Computed properties of HfTi5C6 (P-3m1)

This crystal was modelled from ZrTi5C6 (P-3m1; itself made from TiC by substitution) by replacing Zr by Hf.

How was it computed?
Our DFT code relaxed the cell in r2SCAN, with our DFT code's soft PAW datasets, plane waves to 500 eV, Gaussian smearing of 0.1 eV. A copy was also relaxed with PBEsol (our DFT code).

Computing times, on virtual CPUs of a shared AMD EPYC server
Method | k-points | One run
r2SCAN (our DFT code) | 13×13×2 | 46 s on 1 CPU
PBEsol (our DFT code) | 13×13×2 | 28 s on 1 CPU
MS-B86bl (VASP) | 13×13×2 | not given
SCAN (VASP) | 13×13×2 | not given
HSE06 (our DFT code) | 12×12×2 | 80 s on 6 CPUs
HSEsol (our DFT code) | 12×12×2 | 94 s on 6 CPUs
One run is the wall time to compute the 12-atom cell from scratch, at fixed geometry with those k-points, plus any analysis of its bands, orbitals and charges, which differs between methods.

The formation energy's elemental references include diamond-cubic C. The resistivity is only the part that phonons cause in a perfect, ordered crystal, by the Boltzmann equation with harmonic phonons and no thermal expansion. In tests, half of 74 compounds measured 1.1 to 2 times r2SCAN's value, or 1.2 to 2.1 times PBEsol's, in part from their defects. A quarter measured more, carbides often several times as much, and a few about a third less than was computed. Spin-orbit coupling is left out, and can matter with Hf: in tests with Ta, W, Re, Ir and Pt, leaving it out put the resistivity 4 to 36% low. The mean over directions is the inverse of the mean conductivity, and is near a polycrystal's value.

Where are the atoms?
The crystal is trigonal (P-3m1). Its primitive cell in fractional coordinates:
a, b, c = 3.103, 3.103, 15.162 Å; α, β, γ = 90°, 90°, 120°
C 0.3333 0.6667 0.9093
C 0 0 0.7455
C 0.6667 0.3333 0.5818
C 0.3333 0.6667 0.4182
C 0 0 0.2545
C 0.6667 0.3333 0.0907
Ti 0.6667 0.3333 0.8273
Ti 0.3333 0.6667 0.6636
Ti 0 0 0.5
Ti 0.6667 0.3333 0.3364
Ti 0.3333 0.6667 0.1727
Hf 0 0 0

What does the calculation predict?
Method | Formation energy (eV/atom) | Volume per atom (Å³) | Resistivity from phonons at 300 K (mean over directions), in μΩ cm | Bulk modulus (GPa)
r2SCAN | −1.033 | 10.54 | 13.7 | n/a
PBEsol | −0.913 | 10.29 | 14.2 | 262

It has no band gap in r2SCAN, and the states at the Fermi level are mainly C p and Ti d. It has none in HSE06 or HSEsol either.

What is known of its stability?
At 0 K, r2SCAN finds no imaginary vibration in a supercell of 600 atoms.